Y2Ag2S2TeSe (P1)

This crystal was modelled from YAgSSe (P21) by replacing 50% of the Se by Te in an ordered pattern.

We optimised the atoms and lattice with plane-wave r2SCAN in VASP. We then ran the hybrid HSE06 (VASP) on the result. For comparison we relaxed it with PBEsol (VASP).

Computing times, on virtual CPUs of a shared Intel Xeon server
Method | k-points | One run
r2SCAN (VASP) | 7×4×4 | 3.2 min on 4 CPUs
PBEsol (VASP) | 7×4×4 | 4.9 min on 1 CPU
r2SCAN+rVV10 (VASP) | 7×4×4 | 11 min on 1 CPU
MS0 (VASP) | 7×4×4 | 3 min on 8 CPUs
HSE06 (VASP) | 4×2×2 | 4.5 min on 8 CPUs
One run is the wall time to compute the 8-atom cell from scratch, at fixed geometry with those k-points, plus any analysis of its bands, orbitals and charges, which differs between methods.

Spin-orbit coupling is left out of the properties listed below, though the crystal holds Te. The formation energy's elemental references include the S8 molecule.

data_Y2Ag2S2TeSe
_symmetry_space_group_name_H-M 'P1'
_symmetry_Int_Tables_number 1
_cell_length_a 4.266
_cell_length_b 6.771
_cell_length_c 6.776
_cell_angle_alpha 87.36
_cell_angle_beta 88.35
_cell_angle_gamma 89.1
loop_
_atom_site_label
_atom_site_fract_x
_atom_site_fract_y
_atom_site_fract_z
S1 0.2554 0.2058 0.4528
S2 0.7434 0.7045 0.5505
Te1 0.3012 0.7982 0.0494
Se1 0.7318 0.3039 0.9468
Y1 0.232 0.4986 0.7237
Y2 0.7777 0.0207 0.2777
Ag1 0.9817 0.9957 0.7482
Ag2 0.9769 0.4975 0.2508

Band gap (eV): r2SCAN gives 1.12, HSE06 gives 1.58, PBEsol gives 0.72
Formation energy (eV/atom): r2SCAN gives −1.407, PBEsol gives −1.207
Volume per atom (Å³): r2SCAN gives 24.43, PBEsol gives 23.32
Bulk modulus (GPa): r2SCAN gives 62, PBEsol gives 62

In r2SCAN the gap is direct; the valence edge is mainly Te p, Se p and Ag d; the conduction edge is mainly Y d and Ag s. The hybrid RS-DDH in the program VASP has no result, as it needs a permittivity, and no sound one was reached.

At 0 K, PBEsol finds no imaginary vibration at the zone centre. Its r2SCAN energy of mixing from YAgSSe and YAgSTe in the P21 structure is +5 meV/atom.